Relaxed structures from a DFT study of interstitial Na in HfZrO4 (Cmmm)

They can include metastable forms and reference structures, such as a clean host or a free molecule. Learned potentials proposed many of the starting structures, and made any amorphous part.

A periodic cell (Hf12NaO48Zr12, charge +1), relaxed in HSE06:
73
Lattice="6.855 -6.8707 0 -6.855 -6.8707 0 0 0 -9.7154" pbc="T T T"
Hf -6.824 -6.893 -9.689
O -2.122 -6.804 -9.672
Hf -0.059 -6.805 -9.707
Hf -3.388 -3.49 -9.709
O -1.325 -3.492 -9.671
Hf 3.375 -3.403 -9.689
O -1.377 -10.332 -9.641
O 4.783 -6.838 -9.641
O 0.044 -12.396 -8.109
Zr 0.058 -10.282 -8.107
O -3.447 -8.974 -8.086
O 3.407 -8.985 -8.122
O -0.001 -8.183 -8.122
Zr -3.482 -6.87 -8.082
Zr 3.349 -6.886 -8.108
O 0.026 -5.535 -8.081
O -3.474 -4.762 -8.082
O 3.363 -4.772 -8.109
Zr 0.035 -3.427 -8.08
O -0.002 -1.323 -8.086
Hf -3.384 -10.336 -6.479
O -1.303 -10.309 -6.479
O 1.351 -10.265 -6.479
Hf 3.451 -10.281 -6.479
O -4.801 -6.867 -6.479
O -2.126 -6.867 -6.479
Hf -0.044 -6.887 -6.479
O 2.056 -6.904 -6.479
O 4.709 -6.86 -6.479
Hf 6.79 -6.834 -6.479
O -1.324 -3.429 -6.479
O 1.354 -3.429 -6.479
Zr 0.057 -10.282 -4.852
O -3.446 -8.974 -4.873
Zr -3.482 -6.87 -4.877
Zr 3.348 -6.885 -4.85
O 0.026 -5.534 -4.877
O -3.474 -4.762 -4.877
Zr 0.034 -3.427 -4.878
O -0.001 -1.323 -4.873
O 0.044 -12.396 -4.85
O 3.407 -8.984 -4.837
O -0.001 -8.184 -4.837
O 3.362 -4.772 -4.849
O -1.377 -10.331 -3.318
Hf -6.824 -6.894 -3.27
O -2.122 -6.805 -3.287
Hf -0.059 -6.806 -3.252
O 4.784 -6.837 -3.318
O -1.325 -3.492 -3.287
Hf 3.374 -3.403 -3.269
O -4.764 -6.883 -3.211
Hf -3.389 -3.489 -3.249
O 1.315 -3.412 -3.212
O 1.307 -10.239 -3.131
O 2.099 -6.931 -3.131
O -0.121 -12.439 -1.621
Zr -0.27 -10.413 -1.622
O -3.389 -8.975 -1.621
O 3.695 -9.002 -1.622
Na 1.705 -8.582 -1.619
O -0.287 -8.167 -1.621
Zr -3.38 -6.887 -1.621
Zr 3.675 -6.752 -1.622
O -0.026 -5.515 -1.622
O -3.423 -4.784 -1.622
O 3.525 -4.729 -1.622
Zr -0.067 -3.411 -1.622
O -0.059 -1.323 -1.621
O 1.307 -10.238 -0.112
O 2.1 -6.929 -0.112
O -4.765 -6.884 -0.032
O 1.315 -3.413 -0.031

A periodic cell (Hf12NaO48Zr12, charge -1), relaxed in HSE06:
73
Lattice="6.855 -6.8707 0 -6.855 -6.8707 0 0 0 -9.7154" pbc="T T T"
O -1.354 -10.314 -9.706
Hf 3.471 -10.17 -9.706
O 1.294 -10.081 -9.71
O -4.787 -7.218 -9.709
O 4.737 -7.05 -9.705
O -2.114 -6.897 -9.705
O 2.096 -6.92 -9.71
Hf 0.003 -6.841 -9.707
O -1.457 -3.719 -9.707
O 1.427 -3.74 -9.709
Hf 3.414 -3.494 -9.706
Hf -0.083 -0.506 -9.705
O 0.035 -12.423 -8.155
O -3.604 -4.817 -8.17
Zr -0.006 -3.358 -8.196
Zr -0.077 -10.262 -8.067
O -3.424 -9.039 -8.071
O -0.07 -8.183 -8.064
Zr -3.396 -6.967 -8.072
Zr 3.413 -6.886 -8.071
O -0.009 -5.56 -8.094
O 3.486 -4.82 -8.082
O 3.472 -8.998 -8.031
O -0.087 -1.358 -7.836
Hf -0.016 -13.603 -6.476
O -1.361 -10.312 -6.45
O 1.307 -10.288 -6.485
O -4.766 -6.892 -6.483
O -2.121 -6.873 -6.461
O 2.079 -6.902 -6.478
Hf -0.014 -6.797 -6.472
O 4.737 -6.835 -6.45
Hf -3.432 -3.535 -6.478
O -1.386 -3.504 -6.461
Hf 3.364 -3.507 -6.453
O 1.325 -3.443 -6.464
Zr 0.006 -10.221 -4.851
O 3.392 -9.044 -4.851
Zr 3.416 -6.956 -4.851
Zr -3.487 -6.936 -4.851
O -0.001 -5.512 -4.85
Zr -0.047 -3.341 -4.85
O -0.018 -1.266 -4.851
O 0.015 -12.328 -4.849
O -3.437 -9.02 -4.85
O -0.019 -8.159 -4.85
O -3.494 -4.83 -4.849
O 3.384 -4.823 -4.85
O -1.364 -10.31 -3.254
O 4.737 -6.836 -3.253
Hf -0.011 -13.604 -3.223
O 1.304 -10.285 -3.213
O -4.764 -6.895 -3.213
O -2.118 -6.872 -3.243
O 2.081 -6.904 -3.22
Hf -0.009 -6.794 -3.229
Hf -3.434 -3.536 -3.22
O -1.387 -3.502 -3.241
Hf 3.362 -3.509 -3.247
O 1.324 -3.443 -3.235
O -0.097 -1.357 -1.86
O 3.474 -8.998 -1.668
O 0.025 -12.421 -1.551
Zr -0.087 -10.256 -1.636
O -3.417 -9.04 -1.629
O -0.078 -8.181 -1.636
Zr -3.382 -6.971 -1.629
Zr 3.422 -6.887 -1.63
O -0.012 -5.56 -1.605
O 3.488 -4.82 -1.618
O -3.599 -4.818 -1.533
Zr -0.01 -3.357 -1.504
Na 1.578 -12.106 -0.017

A periodic cell (Hf12NaO48Zr12, net moment 1 μB), relaxed in HSE06:
73
Lattice="6.855 -6.8707 0 -6.855 -6.8707 0 0 0 -9.7154" pbc="T T T"
Hf -6.824 -6.882 -9.695
O -2.122 -6.811 -9.673
Hf -0.056 -6.803 -9.705
Hf -3.39 -3.493 -9.698
O -1.319 -3.492 -9.675
Hf 3.403 -3.414 -9.706
O -1.428 -10.317 -9.552
O 4.782 -6.824 -9.643
O 0.051 -12.404 -8.108
Zr 0.063 -10.286 -8.131
O -3.477 -8.972 -8.084
O 3.444 -8.978 -8.117
O -0.001 -8.171 -8.124
Zr -3.481 -6.882 -8.08
Zr 3.349 -6.881 -8.107
O 0.027 -5.534 -8.079
O -3.449 -4.771 -8.077
O 3.336 -4.78 -8.104
Zr 0.038 -3.423 -8.08
O -0.005 -1.318 -8.087
Hf -3.366 -10.333 -6.479
O -1.313 -10.31 -6.48
O 1.365 -10.26 -6.482
Hf 3.436 -10.28 -6.478
O -4.801 -6.861 -6.479
O -2.122 -6.882 -6.479
Hf -0.043 -6.897 -6.479
O 2.057 -6.918 -6.479
O 4.712 -6.844 -6.479
Hf 6.791 -6.832 -6.48
O -1.322 -3.431 -6.48
O 1.35 -3.425 -6.479
O 0.054 -12.404 -4.851
O -3.475 -8.972 -4.874
Zr -3.481 -6.881 -4.878
Zr 3.348 -6.88 -4.851
O 0.027 -5.534 -4.88
O -3.449 -4.772 -4.881
O 3.334 -4.78 -4.856
Zr 0.037 -3.422 -4.879
O -0.006 -1.318 -4.871
Zr 0.066 -10.285 -4.825
O 3.444 -8.978 -4.841
O -0.001 -8.172 -4.834
O -1.43 -10.328 -3.41
Hf -6.824 -6.881 -3.264
O -2.121 -6.81 -3.286
Hf -0.055 -6.801 -3.253
O 4.782 -6.822 -3.316
Hf -3.389 -3.492 -3.26
O -1.319 -3.493 -3.283
Hf 3.401 -3.414 -3.252
O 1.358 -10.224 -3.172
O -4.764 -6.874 -3.215
O 1.31 -3.408 -3.218
O 2.095 -6.949 -3.138
O -0.105 -12.444 -1.621
Zr -0.278 -10.389 -1.624
O -3.425 -8.959 -1.622
O 3.702 -8.993 -1.622
Na 1.702 -8.612 -1.62
O -0.285 -8.153 -1.622
Zr -3.382 -6.882 -1.621
Zr 3.669 -6.767 -1.622
O -0.018 -5.513 -1.621
O -3.419 -4.782 -1.621
O 3.435 -4.76 -1.621
Zr -0.053 -3.408 -1.621
O -0.059 -1.32 -1.622
O 1.358 -10.223 -0.066
O 2.095 -6.948 -0.105
O -4.764 -6.873 -0.029
O 1.311 -3.406 -0.026

A periodic cell (Hf12NaO48Zr12, net moment 1 μB), relaxed in HSE06:
73
Lattice="6.855 -6.8707 0 -6.855 -6.8707 0 0 0 -9.7154" pbc="T T T"
Hf -6.831 -6.878 -9.697
O -2.121 -6.803 -9.669
Hf -0.049 -6.805 -9.706
Hf -3.398 -3.494 -9.707
O -1.327 -3.493 -9.668
Hf 3.385 -3.421 -9.698
O -1.383 -10.327 -9.615
O 4.791 -6.832 -9.617
O 0.062 -12.395 -8.103
Zr 0.069 -10.284 -8.114
O -3.444 -8.981 -8.089
O 3.415 -8.992 -8.121
O -0.006 -8.175 -8.122
Zr -3.484 -6.878 -8.08
Zr 3.34 -6.887 -8.115
O 0.025 -5.525 -8.079
O -3.475 -4.771 -8.077
O 3.342 -4.774 -8.104
Zr 0.037 -3.421 -8.082
O -0.005 -1.317 -8.088
Hf -3.378 -10.333 -6.479
O -1.302 -10.315 -6.483
Hf 3.448 -10.28 -6.478
O 1.356 -10.243 -6.481
O -4.803 -6.888 -6.48
O -2.123 -6.871 -6.479
Hf -0.041 -6.888 -6.479
O 2.051 -6.925 -6.477
O 4.708 -6.853 -6.476
Hf 6.784 -6.835 -6.48
O -1.325 -3.426 -6.479
O 1.355 -3.409 -6.479
O 0.065 -12.394 -4.854
O -3.443 -8.98 -4.87
Zr -3.486 -6.876 -4.877
O 0.027 -5.526 -4.881
O -3.473 -4.772 -4.879
O 3.345 -4.772 -4.855
Zr 0.035 -3.419 -4.877
O -0.004 -1.317 -4.869
Zr 0.067 -10.281 -4.844
O 3.412 -8.992 -4.837
O -0.009 -8.176 -4.837
Zr 3.338 -6.884 -4.844
O -1.384 -10.336 -3.342
Hf -6.833 -6.876 -3.26
O -2.122 -6.804 -3.29
Hf -0.05 -6.803 -3.251
O 4.789 -6.841 -3.344
Hf -3.399 -3.491 -3.252
O -1.327 -3.494 -3.289
Hf 3.383 -3.419 -3.261
O -4.762 -6.901 -3.212
O 1.313 -3.399 -3.212
O 1.314 -10.228 -3.132
O 2.091 -6.939 -3.135
O -0.109 -12.432 -1.62
Zr -0.283 -10.386 -1.621
O -3.383 -8.978 -1.622
O 3.697 -9.011 -1.622
Na 1.704 -8.583 -1.621
O -0.291 -8.157 -1.621
Zr -3.376 -6.889 -1.621
Zr 3.69 -6.782 -1.622
O -0.026 -5.508 -1.621
O -3.423 -4.789 -1.622
O 3.516 -4.736 -1.623
Zr -0.071 -3.408 -1.622
O -0.065 -1.319 -1.621
O 1.316 -10.229 -0.108
O 2.093 -6.939 -0.112
O -4.761 -6.898 -0.031
O 1.314 -3.396 -0.031

A periodic cell (Hf12NaO48Zr12, charge +1), relaxed in DD-RSH-CAM:
73
Lattice="6.855 -6.8707 0 -6.855 -6.8707 0 0 0 -9.7154" pbc="T T T"
O -1.37 -10.331 -9.653
Hf -6.828 -6.89 -9.691
O -2.129 -6.812 -9.679
Hf -0.065 -6.809 -9.71
O 4.777 -6.837 -9.653
Hf -3.384 -3.488 -9.709
O -1.32 -3.485 -9.679
Hf 3.38 -3.406 -9.69
O 0.04 -12.398 -8.108
Zr 0.051 -10.28 -8.109
O -3.445 -8.977 -8.087
O 3.413 -8.988 -8.118
O -0.006 -8.18 -8.118
Zr -3.476 -6.87 -8.08
Zr 3.357 -6.888 -8.108
O 0.018 -5.536 -8.085
O -3.466 -4.762 -8.085
O 3.367 -4.77 -8.107
Zr 0.027 -3.426 -8.082
O -0.004 -1.319 -8.087
Hf -3.394 -10.334 -6.479
O -1.306 -10.308 -6.479
O 1.338 -10.268 -6.479
Hf 3.439 -10.284 -6.479
O -4.789 -6.868 -6.479
O -2.122 -6.868 -6.479
Hf -0.033 -6.884 -6.479
O 2.069 -6.9 -6.479
O 4.713 -6.86 -6.479
Hf 6.801 -6.834 -6.479
O -1.325 -3.429 -6.479
O 1.34 -3.429 -6.479
O 0.039 -12.398 -4.851
O -3.445 -8.977 -4.871
Zr -3.475 -6.87 -4.878
Zr 3.357 -6.888 -4.851
O 0.018 -5.536 -4.873
O -3.466 -4.761 -4.873
O 3.367 -4.77 -4.851
Zr 0.026 -3.427 -4.877
O -0.004 -1.319 -4.871
Zr 0.05 -10.28 -4.85
O 3.413 -8.988 -4.84
O -0.006 -8.18 -4.84
O -1.37 -10.331 -3.305
Hf -6.828 -6.891 -3.268
O -2.129 -6.813 -3.279
O 4.776 -6.836 -3.305
O -1.319 -3.485 -3.279
Hf 3.379 -3.405 -3.268
O -4.763 -6.884 -3.22
Hf -0.064 -6.81 -3.248
Hf -3.384 -3.487 -3.249
O 1.315 -3.413 -3.219
O 1.305 -10.235 -3.138
O 2.101 -6.932 -3.138
O -0.11 -12.44 -1.621
Zr -0.252 -10.42 -1.622
O -3.402 -8.976 -1.621
O 3.677 -9.006 -1.622
Na 1.704 -8.582 -1.619
O -0.27 -8.164 -1.621
Zr -3.395 -6.885 -1.621
Zr 3.66 -6.746 -1.621
O -0.027 -5.515 -1.622
O -3.422 -4.782 -1.621
O 3.516 -4.727 -1.622
Zr -0.054 -3.411 -1.621
O -0.046 -1.322 -1.622
O 1.306 -10.235 -0.104
O 2.101 -6.931 -0.104
O -4.763 -6.884 -0.024
O 1.315 -3.414 -0.024

A periodic cell (Hf12NaO48Zr12, net moment 1 μB), relaxed in DD-RSH-CAM:
73
Lattice="6.855 -6.8707 0 -6.855 -6.8707 0 0 0 -9.7154" pbc="T T T"
Hf -6.835 -6.874 -9.698
O -2.128 -6.815 -9.68
Hf -0.056 -6.801 -9.704
Hf -3.392 -3.498 -9.705
O -1.32 -3.482 -9.679
Hf 3.389 -3.423 -9.698
O -1.379 -10.315 -9.618
O 4.786 -6.843 -9.62
O 0.055 -12.396 -8.102
Zr 0.061 -10.281 -8.111
O -3.447 -8.982 -8.089
O 3.42 -8.997 -8.117
O -0.011 -8.17 -8.118
Zr -3.478 -6.88 -8.085
Zr 3.347 -6.889 -8.111
O 0.014 -5.522 -8.08
O -3.463 -4.773 -8.078
O 3.351 -4.773 -8.103
Zr 0.03 -3.418 -8.085
O -0.003 -1.315 -8.088
Hf -3.39 -10.33 -6.479
O -1.309 -10.314 -6.482
O 1.349 -10.251 -6.481
Hf 3.441 -10.286 -6.478
O -4.787 -6.881 -6.48
O -2.126 -6.876 -6.48
Hf -0.034 -6.882 -6.48
O 2.057 -6.917 -6.477
O 4.716 -6.854 -6.477
Hf 6.796 -6.838 -6.479
O -1.323 -3.421 -6.479
O 1.339 -3.416 -6.479
O 0.055 -12.395 -4.855
O -3.445 -8.982 -4.87
Zr -3.479 -6.878 -4.873
O 0.014 -5.524 -4.88
O -3.462 -4.774 -4.878
O 3.352 -4.772 -4.857
Zr 0.029 -3.417 -4.874
O -0.001 -1.315 -4.869
Zr 0.06 -10.279 -4.847
O 3.418 -8.998 -4.84
O -0.013 -8.17 -4.841
Zr 3.346 -6.887 -4.848
O -1.379 -10.325 -3.339
Hf -6.837 -6.873 -3.26
O 4.785 -6.853 -3.341
O -2.129 -6.815 -3.279
Hf -0.056 -6.799 -3.253
Hf -3.392 -3.495 -3.254
O -1.32 -3.482 -3.279
Hf 3.387 -3.422 -3.261
O -4.762 -6.893 -3.219
O 2.087 -6.943 -3.152
O 1.313 -3.406 -3.219
O 1.317 -10.224 -3.149
O -0.102 -12.434 -1.62
Zr -0.267 -10.384 -1.62
O -3.394 -8.979 -1.622
O 3.678 -9.024 -1.621
Na 1.703 -8.584 -1.621
O -0.271 -8.144 -1.621
Zr -3.394 -6.89 -1.621
Zr 3.674 -6.783 -1.622
O -0.025 -5.506 -1.621
O -3.423 -4.791 -1.622
O 3.508 -4.734 -1.623
Zr -0.055 -3.407 -1.621
O -0.055 -1.318 -1.621
O 1.32 -10.225 -0.091
O 2.09 -6.944 -0.094
O -4.762 -6.891 -0.024
O 1.313 -3.404 -0.024

A periodic cell (Hf12NaO48Zr12, charge -1), relaxed in DD-RSH-CAM:
73
Lattice="6.855 -6.8707 0 -6.855 -6.8707 0 0 0 -9.7154" pbc="T T T"
O -1.349 -10.315 -9.707
Hf 3.472 -10.183 -9.706
O 1.288 -10.101 -9.709
O -4.783 -7.199 -9.708
O 4.732 -7.049 -9.705
O -2.12 -6.902 -9.706
O 2.1 -6.916 -9.709
Hf 0.003 -6.84 -9.707
O -1.457 -3.709 -9.707
O 1.427 -3.73 -9.709
Hf 3.413 -3.499 -9.707
Hf -0.086 -0.497 -9.705
O -3.602 -4.815 -8.166
Zr -0.008 -3.355 -8.197
O 0.043 -12.423 -8.143
Zr -0.075 -10.261 -8.067
O -3.425 -9.041 -8.074
O -0.066 -8.184 -8.067
Zr -3.398 -6.969 -8.073
Zr 3.413 -6.887 -8.071
O -0.01 -5.567 -8.093
O 3.48 -4.819 -8.08
O 3.466 -9 -8.04
O -0.082 -1.355 -7.842
Hf -0.012 -13.613 -6.474
O -1.358 -10.311 -6.455
O 1.3 -10.288 -6.482
O -4.757 -6.892 -6.478
O -2.124 -6.875 -6.466
O 2.085 -6.898 -6.478
Hf -0.013 -6.804 -6.473
O 4.732 -6.838 -6.451
Hf -3.435 -3.527 -6.477
O -1.386 -3.495 -6.458
Hf 3.363 -3.501 -6.454
O 1.323 -3.442 -6.462
Zr 0.001 -10.229 -4.851
O 3.391 -9.039 -4.851
Zr -3.48 -6.93 -4.851
Zr 3.418 -6.948 -4.85
O -0.005 -5.522 -4.85
O 3.387 -4.815 -4.85
O -0.018 -1.271 -4.851
O 0.012 -12.336 -4.849
O -3.439 -9.017 -4.85
O -0.018 -8.164 -4.85
O -3.489 -4.822 -4.849
Zr -0.046 -3.349 -4.85
O 4.732 -6.839 -3.251
Hf -0.009 -13.615 -3.225
O -1.36 -10.309 -3.25
O 1.298 -10.285 -3.218
O -4.756 -6.895 -3.219
O -2.122 -6.875 -3.236
O 2.085 -6.899 -3.221
Hf -0.009 -6.801 -3.228
Hf -3.437 -3.527 -3.221
O -1.387 -3.494 -3.244
Hf 3.362 -3.504 -3.247
O 1.321 -3.442 -3.237
O -0.09 -1.354 -1.854
O 3.468 -9 -1.659
O 0.035 -12.421 -1.563
Zr -0.084 -10.255 -1.636
O -3.42 -9.041 -1.626
O -0.073 -8.183 -1.633
Zr -3.387 -6.973 -1.628
Zr 3.42 -6.887 -1.63
O -0.013 -5.567 -1.606
O 3.482 -4.818 -1.621
O -3.599 -4.816 -1.536
Zr -0.01 -3.354 -1.503
Na 1.575 -12.107 -0.016

A periodic cell (Hf12NaO48Zr12, net moment 1 μB), relaxed in DD-RSH-CAM:
73
Lattice="6.855 -6.8707 0 -6.855 -6.8707 0 0 0 -9.7154" pbc="T T T"
Hf -6.828 -6.881 -9.697
O -2.128 -6.818 -9.682
Hf -0.06 -6.806 -9.706
O 4.773 -6.824 -9.656
Hf -3.387 -3.489 -9.701
O -1.313 -3.484 -9.684
Hf 3.408 -3.414 -9.7
O -1.425 -10.315 -9.54
O 0.044 -12.407 -8.107
Zr 0.059 -10.283 -8.129
O -3.473 -8.971 -8.081
O 3.448 -8.982 -8.111
O -0.007 -8.167 -8.118
Zr -3.476 -6.881 -8.082
Zr 3.355 -6.884 -8.107
O 0.017 -5.534 -8.083
O -3.44 -4.769 -8.081
O 3.344 -4.781 -8.1
Zr 0.034 -3.421 -8.083
O -0.008 -1.315 -8.087
Hf -3.378 -10.333 -6.479
O -1.314 -10.308 -6.48
O 1.358 -10.264 -6.481
Hf 3.434 -10.284 -6.479
O -4.789 -6.859 -6.479
O -2.123 -6.88 -6.479
Hf -0.033 -6.889 -6.48
O 2.067 -6.913 -6.479
O 4.715 -6.847 -6.479
Hf 6.801 -6.833 -6.479
O -1.317 -3.429 -6.479
O 1.337 -3.426 -6.479
O 0.046 -12.406 -4.851
O -3.472 -8.972 -4.877
Zr -3.476 -6.88 -4.877
Zr 3.355 -6.884 -4.852
O 0.017 -5.534 -4.875
O -3.441 -4.769 -4.878
O 3.342 -4.782 -4.859
Zr 0.034 -3.421 -4.876
O -0.008 -1.315 -4.871
Zr 0.061 -10.282 -4.828
O 3.447 -8.981 -4.847
O -0.007 -8.167 -4.84
O -1.426 -10.32 -3.421
Hf -6.828 -6.881 -3.262
O -2.128 -6.818 -3.276
Hf -0.059 -6.805 -3.252
O 4.773 -6.824 -3.303
Hf -3.386 -3.488 -3.258
O -1.313 -3.484 -3.274
Hf 3.407 -3.414 -3.258
O 1.358 -10.22 -3.204
O -4.764 -6.874 -3.221
O 1.311 -3.409 -3.225
O 2.096 -6.954 -3.144
O -0.095 -12.449 -1.622
Zr -0.264 -10.393 -1.623
O -3.427 -8.963 -1.622
O 3.675 -8.999 -1.622
Na 1.695 -8.624 -1.62
O -0.267 -8.148 -1.622
Zr -3.399 -6.881 -1.621
Zr 3.647 -6.765 -1.621
O -0.02 -5.515 -1.621
O -3.421 -4.781 -1.622
O 3.432 -4.756 -1.621
Zr -0.035 -3.409 -1.621
O -0.046 -1.32 -1.622
O 2.096 -6.954 -0.099
O 1.358 -10.22 -0.036
O -4.764 -6.874 -0.022
O 1.311 -3.408 -0.019

A periodic cell (Hf12NaO48Zr12, net moment 1 μB), relaxed in HSE06:
73
Lattice="6.855 -6.8707 0 -6.855 -6.8707 0 0 0 -9.7154" pbc="T T T"
Hf 3.483 -10.24 -9.705
O 4.746 -6.928 -9.677
Hf 0.027 -6.849 -9.702
O -1.306 -3.377 -9.673
Hf 3.399 -3.444 -9.697
Hf -0.038 -0.057 -9.7
O -1.353 -10.256 -9.64
O -2 -6.884 -9.545
O -0.018 -12.413 -8.116
Zr 0.082 -10.316 -8.108
O -3.477 -8.969 -8.106
O 3.404 -8.968 -8.08
O 0.089 -8.216 -8.101
Zr -3.5 -6.851 -8.134
Zr 3.388 -6.857 -8.083
O 0.046 -5.535 -8.081
O 3.436 -4.752 -8.087
O -3.425 -4.737 -8.122
Zr 0.055 -3.446 -8.083
O 0.019 -1.337 -8.078
Hf -0.013 -13.716 -6.482
O 1.37 -10.354 -6.479
Hf -3.368 -10.268 -6.479
O -1.286 -10.28 -6.479
O -2.117 -6.875 -6.48
Hf -0.057 -6.897 -6.479
O 2.081 -6.859 -6.479
O 4.745 -6.865 -6.479
O -4.795 -6.825 -6.477
Hf -3.388 -3.46 -6.48
O -1.305 -3.445 -6.479
O 1.371 -3.426 -6.479
Zr 0.081 -10.316 -4.852
O -3.478 -8.968 -4.852
O 3.404 -8.969 -4.879
O 0.091 -8.217 -4.859
Zr 3.387 -6.857 -4.875
O 0.046 -5.534 -4.876
O 3.436 -4.753 -4.871
Zr 0.055 -3.445 -4.876
O 0.02 -1.334 -4.882
O -0.016 -12.415 -4.844
Zr -3.497 -6.85 -4.824
O -3.424 -4.737 -4.836
O -1.999 -6.887 -3.415
O -1.353 -10.257 -3.318
Hf 3.483 -10.238 -3.252
O 4.745 -6.928 -3.281
Hf 0.027 -6.849 -3.256
O -1.305 -3.376 -3.285
Hf 3.399 -3.444 -3.263
Hf -0.04 -0.056 -3.256
O -4.785 -6.79 -3.177
O 2.117 -6.843 -3.217
O 1.339 -3.437 -3.214
O 1.334 -10.385 -3.138
O -0.272 -12.431 -1.621
Zr -0.24 -10.204 -1.621
O -3.324 -9.004 -1.622
O 3.443 -8.949 -1.621
O -0.005 -8.193 -1.621
Zr -3.147 -6.953 -1.623
Zr 3.476 -6.844 -1.621
O -0.001 -5.525 -1.621
Na -5.126 -5.182 -1.621
O 3.481 -4.755 -1.622
O -3.141 -4.721 -1.622
Zr -0.042 -3.445 -1.621
O -0.009 -1.347 -1.621
O 1.334 -10.385 -0.106
O -4.784 -6.793 -0.068
O 2.117 -6.842 -0.025
O 1.339 -3.438 -0.029

A periodic cell (Hf12NaO48Zr12, net moment 1 μB), relaxed in DD-RSH-CAM:
73
Lattice="6.855 -6.8707 0 -6.855 -6.8707 0 0 0 -9.7154" pbc="T T T"
O -1.347 -10.261 -9.655
O 4.738 -6.917 -9.685
Hf 0.019 -6.847 -9.703
Hf -3.363 -3.373 -9.707
O -1.297 -3.384 -9.681
Hf 3.401 -3.445 -9.694
Hf -0.044 -0.055 -9.698
O -2.002 -6.881 -9.547
O -0.02 -12.415 -8.111
Zr 0.069 -10.317 -8.107
O -3.472 -8.973 -8.107
O 3.41 -8.97 -8.084
O 0.087 -8.214 -8.103
Zr 3.397 -6.857 -8.079
Zr -3.484 -6.849 -8.133
O 0.049 -5.538 -8.082
O 3.435 -4.752 -8.087
O -3.424 -4.73 -8.118
Zr 0.047 -3.446 -8.079
O 0.012 -1.335 -8.08
Hf -0.011 -13.722 -6.481
Hf -3.369 -10.267 -6.48
O -1.282 -10.283 -6.479
O 1.363 -10.346 -6.48
O -2.117 -6.873 -6.48
Hf -0.059 -6.897 -6.479
O 2.084 -6.863 -6.479
O 4.745 -6.865 -6.479
O -4.786 -6.828 -6.478
Hf -3.387 -3.454 -6.479
O -1.301 -3.444 -6.479
O 1.366 -3.425 -6.479
Zr 0.07 -10.316 -4.852
O -3.473 -8.973 -4.852
O 3.41 -8.969 -4.874
O 0.088 -8.214 -4.856
Zr 3.396 -6.857 -4.879
O 0.049 -5.538 -4.876
O 3.436 -4.751 -4.871
Zr 0.047 -3.445 -4.879
O 0.013 -1.334 -4.879
O -0.019 -12.416 -4.848
Zr -3.482 -6.849 -4.825
O -3.424 -4.731 -4.84
O -2.002 -6.883 -3.412
O -1.347 -10.261 -3.304
O 4.738 -6.917 -3.274
Hf 0.019 -6.847 -3.256
Hf -3.364 -3.372 -3.252
O -1.297 -3.383 -3.278
Hf 3.401 -3.444 -3.264
Hf -0.045 -0.054 -3.259
O -4.787 -6.786 -3.205
O 2.118 -6.845 -3.227
O 1.335 -3.438 -3.222
O 1.332 -10.388 -3.143
O -0.25 -12.436 -1.621
Zr -0.221 -10.195 -1.622
O -3.34 -9.012 -1.621
O 3.443 -8.951 -1.621
O -0.001 -8.189 -1.621
Zr -3.162 -6.959 -1.622
Zr 3.46 -6.846 -1.622
O 0.003 -5.527 -1.622
Na -5.123 -5.19 -1.621
O 3.468 -4.755 -1.621
O -3.16 -4.715 -1.622
Zr -0.029 -3.445 -1.622
O -0.007 -1.343 -1.621
O 1.332 -10.388 -0.1
O -4.788 -6.787 -0.04
O 2.118 -6.845 -0.016
O 1.335 -3.438 -0.022
